Crystal record: CaLu2FeO6 (R-3)

This crystal was derived from SrLa2FeO6 (R-3; itself made from CaLa2FeO6 by substitution) by replacing Sr by Ca, then replacing La by Lu.

How was it computed?
VASP relaxed the cell in PBEsol, with PBE PAW potentials (O, Ca_sv, Fe, Lu_3), a 520 eV cutoff, Gaussian smearing of 0.1 eV. A copy was also relaxed with the machine-learned potential MACE-MPA-0.

Computing times, on virtual CPUs of a shared server
Method | k-points | One run
PBEsol (VASP) | 7×7×7 | 2.4 min on 8 CPUs
MACE-MPA-0 | n/a | under 1 s on 1 CPU
One run is the wall time to compute the 10-atom cell from scratch, at fixed geometry with those k-points, plus any analysis of its bands, orbitals and charges, which differs between methods.

PBEsol often misses the gap of magnetic compounds like this one. PBEsol (VASP): With the Lu_3 pseudopotential, Lu's bonds to O and F come out up to about 1% shorter than in all-electron runs with the same functional, and volumes up to 4% smaller. The spins were started parallel, and another order may lie lower.

What does the calculation predict?
Property | PBEsol | MACE-MPA-0
Formation energy (eV/atom) | −2.814 | n/a
Spin moment per atom (μB) | 0.20 | n/a
Volume per atom (Å³) | 11.95 | 12.96
Bulk modulus (GPa) | n/a | 96

It has no band gap in PBEsol.

What is known of its stability?
At 0 K, MACE-MPA-0 finds no imaginary vibration in a supercell of 80 atoms.

Where are the atoms?
The crystal is trigonal, R-3 (No. 148, hexagonal axes), with a = 5.613 Å, c = 13.137 Å. Its sites are O 18f (0.2639, 0.2779, 0.0853); Fe 3a (0, 0, 0); Ca 3b (0, 0, 1/2); Lu 6c (0, 0, 0.2148). Ca has 6 O at 2.28 Å; Lu has 6 O at 2.17 to 2.28 Å; Fe has 6 O at 1.89 Å.